Relaxed structures: Cr3Te4

Films of Cr3Te4 with (110) faces were cut to different thicknesses. Each has the bulk's composition, and bare surfaces. The in-plane lattice was held at the bulk's, and all atoms relaxed.

The (110) surface of Cr3Te4 (C2/m), 3.7 Å film, spin-polarized, relaxed in PBEsol:
7
Lattice="6.8363 -0.0007 0 -3.2594 6.3305 0 0 0 15.7432" pbc="T T F"
Te 1.649 2.887 6.501
Te -1.85 5.666 6.556
Cr 0.199 4.586 7.791
Cr 0 1.214 7.872
Cr 3.377 4.173 7.953
Te -1.41 3.093 9.187
Te 1.928 5.871 9.243

The (110) surface of Cr3Te4 (C2/m), 7.5 Å film, spin-polarized, relaxed in PBEsol:
14
Lattice="6.8363 -0.0007 0 -3.2594 6.3305 0 0 0 19.4712" pbc="T T F"
Te -2.249 5.526 6.591
Te 2.142 2.804 7.07
Cr 0.079 4.401 7.186
Cr 0.15 1.282 7.967
Te 4.545 0.059 8.333
Cr 3.277 4.601 8.8
Te -1.152 3.34 9.246
Te 1.152 0.303 10.225
Cr 0.3 5.372 10.671
Te 2.291 3.584 11.138
Cr -0.15 2.362 11.504
Cr 3.497 5.572 12.286
Te 4.693 0.838 12.401
Te -1.011 4.447 12.88

The (110) surface of Cr3Te4 (C2/m), 11.2 Å film, spin-polarized, relaxed in PBEsol:
21
Lattice="6.8363 -0.0007 0 -3.2594 6.3305 0 0 0 23.1991" pbc="T T F"
Te -2.24 5.573 6.553
Te 2.117 2.822 7.009
Cr 0.057 4.411 7.195
Cr 0.162 1.306 7.992
Te 4.516 0.118 8.259
Cr 3.251 4.629 8.698
Te -1.153 3.36 9.283
Te 1.029 0.276 10.279
Cr 0.227 5.448 10.557
Te 2.296 3.805 11.095
Cr 0 2.429 11.6
Te 4.54 1.052 12.104
Cr 3.349 5.74 12.642
Te -1.03 4.581 12.92
Te 1.152 1.498 13.916
Cr 3.585 0.228 14.501
Te 2.32 4.739 14.94
Cr -0.163 3.552 15.208
Cr -0.058 0.447 16.004
Te 4.719 2.035 16.19
Te -1.02 5.615 16.646
